Computed properties of MnInGaO4 (R3m)

MnInGaO4 was derived from CuInGaO4 (R3m) by replacing Cu by Mn.

Method
We optimised the atoms and lattice with plane-wave PBE, keeping the symmetry. For comparison we relaxed it with the machine-learned potential SevenNet-l3i5.

Computing times, on virtual CPUs of a shared Intel Xeon (Granite Rapids) server
Method | k-points | One run
PBE | 13×13×13 | 98 s on 6 CPUs
r2SCAN | 13×13×13 | 2.3 min on 4 CPUs
SevenNet-l3i5 | n/a | under 1 s on 1 CPU
One run is the wall time to compute the 7-atom cell from scratch, at fixed geometry with those k-points, plus any analysis of its bands, orbitals and charges, which differs between methods.

The density of states is a broadened average over interpolated bands, and can be 20% or more from the value at the Fermi level itself. PBE often misses the gap of magnetic compounds like this one. The formation energy's elemental references include antiferromagnetic fcc Mn. Bulk MnInGaO4 was computed with parallel spins. At its relaxed geometry under PBE, the lower of two antiparallel starts ends about 150 meV per magnetic atom lower, so the moment, gap and stability given are not the ground state's.

Structure
The crystal is trigonal (R3m). Its primitive cell in POSCAR format:
MnInGaO4
1.0
3.3894 0 0
1.6947 -2.9353 0
0 1.9569 -8.7994
O Mn Ga In
4 1 1 1
Direct
0.1214 0.7572 0.6359
0.8621 0.2758 0.4137
0.2963 0.4074 0.1111
0.7113 0.5773 0.866
0.2189 0.5622 0.3433
0.7859 0.4281 0.6422
0.0041 0.9919 0.9878

Properties
Property | PBE | SevenNet-l3i5
Formation energy (eV/atom) | −1.575 | n/a
Spin moment per atom (μB) | 0.70 | n/a
Volume per atom (Å³) | 12.51 | 12.64
Bulk modulus (GPa) | n/a | 135
Density of states at E_F (states/eV per atom) | 0.10 | n/a

It has no band gap in PBE, and the states at the Fermi level are mainly Mn d and O p.

Stability
At 0 K, SevenNet-l3i5 finds no imaginary vibration in a supercell of 28 atoms.